ZnPbPAs (R3m)

ZnPbPAs was built from ZnSnPAs (R3m) by replacing Sn by Pb.

How was it computed?
Our DFT code relaxed the cell in r2SCAN, with our DFT code's soft PAW datasets, plane waves to 500 eV, Gaussian smearing of 0.1 eV. A copy was also relaxed with PBEsol (our DFT code).

Computing times, on virtual CPUs of a shared AMD EPYC server
Method | k-points | One run
r2SCAN (our DFT code) | 10×10×10 | 89 s on 1 CPU
PBEsol (our DFT code) | 10×10×10 | 50 s on 1 CPU
v2-sregTM (VASP) | 10×10×10 | not given
rSCAN (VASP) | 10×10×10 | not given
HSE06 (our DFT code) | 10×10×10 | 62 s on 8 CPUs
One run is the wall time to compute the 4-atom cell from scratch, at fixed geometry with those k-points, plus any analysis of its bands, orbitals and charges, which differs between methods.

The formation energy's elemental references include orthorhombic P. For the thermal conductivity, force constants were fitted to randomly displaced supercells, with k-meshes of their own, for the phonons' Boltzmann equation with three-phonon, four-phonon and isotope scattering. The crystal is perfect, ordered and at its 0 K volume, and conduction and scattering by electrons are left out. With r2SCAN or PBEsol, half of about 90 measured crystals came within a fifth and nine in ten within a factor of 2, not counting the softest and most anharmonic, for which no value is given. Where a gap was too narrow for Born charges, long-range dipole forces are left out, which in tests changed a value by up to about 10%. A random alloy can conduct several times less than an ordered one, and tens of times less if its masses differ widely. A learned potential lacks long-range dipole forces, and is typically 10 to 25% from DFT.

Where are the atoms?
Trigonal, R3m (No. 160, hexagonal axes), with a = 4.121 Å, c = 20.530 Å
P 3a (0, 0, 0.3505)
Zn 3a (0, 0, 0.9986)
As 3a (0, 0, 0.8724)
Pb 3a (0, 0, 0.4763)

What does the calculation predict?
Formation energy (eV/atom): r2SCAN gives −0.074, PBEsol gives 0.045
Volume per atom (Å³): r2SCAN gives 25.16, PBEsol gives 24.68
Mean lattice thermal conductivity at 300 K (W/(m K)): r2SCAN gives 14.9, PBEsol gives 12.4
Bulk modulus (GPa): PBEsol gives 57

It has no band gap in r2SCAN. It has none in HSE06 either. The machine-learned potential PET-OMAD-S disagrees on the mean lattice thermal conductivity at 300 K, giving 7.1 W/(m K).

What is known of its stability?
At 0 K, r2SCAN finds no imaginary vibration at the zone centre.